Relaxed structures: LaPSe

One point defect at a time was put into LaPSe: P vacancy; Se vacancy; La vacancy. The perfect cell has 24 atoms. Its lattice was held, and the atoms relaxed.

LaPSe (Pnma), relaxed in r2SCAN:
{"group": "Pnma", "cell": {"a": 7.651, "b": 3.906, "c": 9.787}, "sites": [["La", "4c", 0.2109, 0.25, 0.1573], ["P", "4c", 0.0774, 0.25, 0.463], ["Se", "4c", 0.094, 0.25, 0.8456]]}

LaPSe (Pnma), relaxed in PBEsol:
{"group": "Pnma", "cell": {"a": 7.491, "b": 3.859, "c": 9.649}, "sites": [["La", "4c", 0.2095, 0.25, 0.1559], ["P", "4c", 0.0794, 0.25, 0.4626], ["Se", "4c", 0.0989, 0.25, 0.8456]]}

LaPSe (Pnma), relaxed in r2SCAN+D3(BJ):
{"group": "Pnma", "cell": {"a": 7.611, "b": 3.883, "c": 9.727}, "sites": [["La", "4c", 0.2103, 0.25, 0.1571], ["P", "4c", 0.0778, 0.25, 0.4629], ["Se", "4c", 0.095, 0.25, 0.8459]]}

A neutral P vacancy in LaPSe (Pnma), 24-atom cell, spin-polarized, relaxed in r2SCAN:
23
Lattice="0 -7.8126 0 7.6514 -3.9063 0 0 3.9063 9.7872" pbc="T T T"
P 3.298 -8.696 0.236
P 3.298 -4.976 0.236
La 6.002 -8.756 1.511
La 6.002 -4.916 1.511
Se 0.681 -2.93 1.519
Se 0.607 -6.836 1.558
La 2.196 -4.897 3.312
Se 4.524 -2.93 3.316
La 2.196 -0.963 3.312
Se 4.555 -6.836 3.415
P 7.08 -8.794 4.533
P 7.08 -4.879 4.533
P 0.615 -2.93 5.257
P 0.611 0.977 5.284
La 5.491 -6.836 6.39
Se 3.128 -4.907 6.414
Se 3.128 -0.953 6.414
La 5.449 -2.93 6.463
Se 6.931 -4.892 8.282
La 1.607 -2.93 8.303
Se 6.931 -0.967 8.282
La 1.664 0.977 8.333
P 4.31 -2.93 9.613

A neutral P vacancy in LaPSe (Pnma), 24-atom cell, spin-polarized, relaxed in PBEsol:
23
Lattice="0 -7.7181 0 7.491 -3.859 0 0 3.859 9.6492" pbc="T T T"
P 3.188 -8.595 0.265
P 3.188 -4.911 0.265
La 5.887 -8.657 1.472
Se 0.658 -6.753 1.54
La 5.887 -4.85 1.472
Se 0.691 -2.894 1.507
La 2.167 -4.834 3.288
Se 4.488 -2.894 3.301
La 2.167 -0.955 3.288
Se 4.508 -6.753 3.362
P 6.898 -8.689 4.457
P 6.898 -4.818 4.457
P 0.602 -2.894 5.175
P 0.611 0.965 5.207
La 5.364 -6.753 6.312
Se 3.024 -4.853 6.315
Se 3.024 -0.936 6.315
La 5.321 -2.894 6.367
Se 6.772 -4.829 8.163
La 1.571 -2.894 8.172
Se 6.772 -0.959 8.163
La 1.622 0.965 8.227
P 4.241 -2.894 9.411

A neutral P vacancy in LaPSe (Pnma), 24-atom cell, spin-polarized, relaxed in r2SCAN+D3(BJ):
23
Lattice="0 -7.7669 0 7.6113 -3.8835 0 0 3.8835 9.7268" pbc="T T T"
P 3.28 -8.653 0.235
P 3.28 -4.939 0.235
La 5.975 -8.709 1.499
Se 0.617 -6.796 1.544
La 5.975 -4.884 1.499
Se 0.683 -2.913 1.509
La 2.191 -4.868 3.292
Se 4.511 -2.913 3.307
La 2.191 -0.958 3.292
Se 4.542 -6.796 3.399
P 7.036 -8.742 4.504
P 7.036 -4.85 4.504
P 0.612 -2.913 5.225
P 0.612 0.971 5.252
La 5.454 -6.796 6.36
Se 3.101 -4.877 6.368
La 5.414 -2.913 6.42
Se 3.101 -0.948 6.368
Se 6.888 -4.864 8.235
La 1.595 -2.913 8.25
Se 6.888 -0.962 8.235
La 1.653 0.971 8.282
P 4.292 -2.913 9.544

A neutral Se vacancy in LaPSe (Pnma), 24-atom cell, relaxed in r2SCAN:
23
Lattice="0 -7.8126 0 7.6514 -3.9063 0 0 3.9063 9.7872" pbc="T T T"
P 3.307 -8.78 0.423
P 3.307 -4.892 0.423
La 6.071 -8.846 1.434
La 6.071 -4.826 1.434
Se 0.741 -6.836 1.497
Se 0.669 -2.93 1.515
La 2.081 -4.827 3.372
Se 4.491 -2.93 3.376
La 2.081 -1.033 3.372
P 6.973 -8.668 4.505
P 6.973 -5.004 4.505
P 0.506 -2.93 5.224
P 0.392 0.977 5.15
Se 3.18 -4.935 6.335
Se 3.18 -0.924 6.335
La 5.456 -2.93 6.438
La 5.527 -6.836 6.617
La 1.716 -2.93 8.235
Se 7.055 -4.872 8.287
Se 7.055 -0.987 8.287
La 1.675 0.977 8.257
P 4.383 -2.93 9.54
P 4.34 0.977 9.505

A neutral Se vacancy in LaPSe (Pnma), 24-atom cell, relaxed in PBEsol:
23
Lattice="0 -7.7181 0 7.491 -3.859 0 0 3.859 9.6492" pbc="T T T"
P 3.2 -8.683 0.412
P 3.2 -4.823 0.412
La 5.95 -8.73 1.432
La 5.95 -4.777 1.432
Se 0.76 -6.753 1.471
Se 0.695 -2.894 1.5
La 2.074 -4.783 3.337
Se 4.442 -2.894 3.328
La 2.074 -1.005 3.337
P 6.828 -8.58 4.443
P 6.828 -4.926 4.443
P 0.429 0.965 5.094
P 0.529 -2.894 5.161
Se 3.076 -4.865 6.257
La 5.333 -2.894 6.34
Se 3.076 -0.924 6.257
La 5.389 -6.753 6.464
La 1.65 -2.894 8.12
La 1.611 0.965 8.139
Se 6.856 -4.817 8.17
Se 6.856 -0.972 8.17
P 4.283 0.965 9.347
P 4.315 -2.894 9.388

A neutral Se vacancy in LaPSe (Pnma), 24-atom cell, relaxed in r2SCAN+D3(BJ):
23
Lattice="0 -7.7669 0 7.6113 -3.8835 0 0 3.8835 9.7268" pbc="T T T"
P 3.285 -8.731 0.418
P 3.285 -4.861 0.418
La 6.039 -8.789 1.435
La 6.039 -4.803 1.435
Se 0.743 -6.796 1.484
Se 0.677 -2.913 1.505
La 2.085 -4.807 3.35
Se 4.478 -2.913 3.36
La 2.085 -1.018 3.35
P 6.935 -8.617 4.477
P 6.935 -4.976 4.477
P 0.398 0.971 5.121
P 0.512 -2.913 5.194
Se 3.154 -4.905 6.293
Se 3.154 -0.92 6.293
La 5.425 -2.913 6.402
La 5.49 -6.796 6.561
Se 7.006 -4.845 8.239
La 1.699 -2.913 8.184
Se 7.006 -0.98 8.239
La 1.658 0.971 8.205
P 4.324 0.971 9.441
P 4.364 -2.913 9.48

A neutral La vacancy in LaPSe (Pnma), 24-atom cell, relaxed in r2SCAN:
23
Lattice="0 -7.8126 0 7.6514 -3.9063 0 0 3.9063 9.7872" pbc="T T T"
P 3.314 -8.8 0.267
P 3.314 -4.872 0.267
La 6.101 -8.769 1.509
La 6.101 -4.903 1.509
Se 0.767 -6.836 1.57
Se 0.84 -2.93 1.584
Se 4.56 -6.836 3.261
La 2.325 -4.918 3.357
Se 4.608 -2.93 3.38
La 2.325 -0.942 3.357
P 7.155 -8.685 4.49
P 7.155 -4.987 4.49
P 0.599 0.977 5.306
P 0.064 -2.93 5.575
Se 2.928 -4.825 6.359
La 5.356 -2.93 6.439
Se 2.928 -1.035 6.359
La 1.622 0.977 8.237
Se 6.899 -4.842 8.308
La 1.522 -2.93 8.258
Se 6.899 -1.017 8.308
P 4.482 -2.93 9.415
P 4.528 0.977 9.424

A neutral La vacancy in LaPSe (Pnma), 24-atom cell, relaxed in PBEsol:
23
Lattice="0 -7.7181 0 7.491 -3.859 0 0 3.859 9.6492" pbc="T T T"
P 3.218 -8.693 0.283
P 3.218 -4.814 0.283
La 5.972 -8.664 1.481
Se 0.788 -6.753 1.539
La 5.972 -4.842 1.481
Se 0.846 -2.894 1.544
Se 4.511 -6.753 3.254
La 2.276 -4.856 3.317
Se 4.543 -2.894 3.323
La 2.276 -0.932 3.317
P 6.974 -8.606 4.43
P 6.974 -4.9 4.43
P 0.627 0.965 5.229
P 0.107 -2.894 5.507
Se 2.843 -4.774 6.273
La 5.253 -2.894 6.318
Se 2.843 -1.014 6.273
La 1.578 0.965 8.144
Se 6.7 -4.808 8.169
La 1.504 -2.894 8.166
Se 6.7 -0.981 8.169
P 4.398 -2.894 9.276
P 4.457 0.965 9.257

A neutral La vacancy in LaPSe (Pnma), 24-atom cell, relaxed in r2SCAN+D3(BJ):
23
Lattice="0 -7.7669 0 7.6113 -3.8835 0 0 3.8835 9.7268" pbc="T T T"
P 3.289 -8.747 0.269
P 3.289 -4.845 0.269
La 6.069 -8.718 1.498
La 6.069 -4.874 1.498
Se 0.773 -6.796 1.554
Se 0.839 -2.913 1.568
Se 4.55 -6.796 3.265
La 2.314 -4.888 3.341
La 2.314 -0.937 3.341
Se 4.589 -2.913 3.358
P 7.104 -8.64 4.465
P 7.104 -4.952 4.465
P 0.597 0.971 5.272
P 0.064 -2.913 5.543
Se 2.925 -4.808 6.32
Se 2.925 -1.017 6.32
La 5.326 -2.913 6.394
Se 6.848 -4.826 8.248
La 1.521 -2.913 8.205
Se 6.848 -1 8.248
La 1.609 0.971 8.19
P 4.455 -2.913 9.36
P 4.512 0.971 9.352
